Crystal record: CaCuAuSn2 (P2/c)

This crystal was built from CaCu2Sn2 (C2/m) by making a 2 + 2 superlattice of Cu and Au (010) planes.

How was it computed?
We optimised the atoms and lattice with plane-wave r2SCAN in our DFT code, keeping the symmetry. For comparison we relaxed it with the hybrid HSE06 (our DFT code), PBEsol (our DFT code) and the machine-learned potential PET-MAD-S 1.6.

Computing times, on virtual CPUs of a shared AMD EPYC server
Method | k-points | One run
r2SCAN (our DFT code) | 7×4×3 | 3.4 min on 2 CPUs
r2SCAN (GPAW) | 7×4×3 | not given
PBEsol (our DFT code) | 7×4×3 | 2.1 min on 2 CPUs
r2SCAN+D3(BJ) (our DFT code) | 7×4×3 | 92 s on 2 CPUs
HSE06 (our DFT code) | 7×4×3 | 3 min on 16 CPUs
PET-MAD-S 1.6 | n/a | under 1 s on 1 CPU
One run is the wall time to compute the 20-atom cell from scratch, at fixed geometry with those k-points, plus any analysis of its bands, orbitals and charges, which differs between methods.

HSE06 tends to make a metal's bands too wide and its moments too large, so a GGA is often nearer to measurement. The density of states is a broadened average over interpolated bands, and can be 20% or more from the value at the Fermi level itself.

What does the calculation predict?
Method | Formation energy (eV/atom) | Volume per atom (Å³) | Bulk modulus (GPa) | Density of states within 0.4 eV of E_F (states/eV per atom)
r2SCAN | −0.416 | 22.85 | n/a | 0.37
HSE06 | −0.410 | 23.10 | n/a | 0.32
PBEsol | −0.431 | 22.36 | 70 | 0.38
PET-MAD-S 1.6 | −0.405 | 22.84 | 67 | n/a

It has no band gap in r2SCAN. It has none in HSE06 either.

What is known of its stability?
At 0 K, PBEsol finds no imaginary vibration at the zone centre.

Where are the atoms?
data_CaCuAuSn2
_symmetry_space_group_name_H-M 'P2/c'
_symmetry_Int_Tables_number 13
_cell_length_a 4.944
_cell_length_b 8.765
_cell_length_c 11.133
_cell_angle_alpha 90
_cell_angle_beta 108.75
_cell_angle_gamma 90
loop_
_atom_site_label
_atom_site_fract_x
_atom_site_fract_y
_atom_site_fract_z
Ca1 0 0.3733 0.25
Ca2 0 0.1244 0.75
Au1 0.1599 0.6339 0.4977
Cu1 0.1314 0.1181 0.4849
Sn1 0.4236 0.638 0.1124
Sn2 0.443 0.1084 0.1106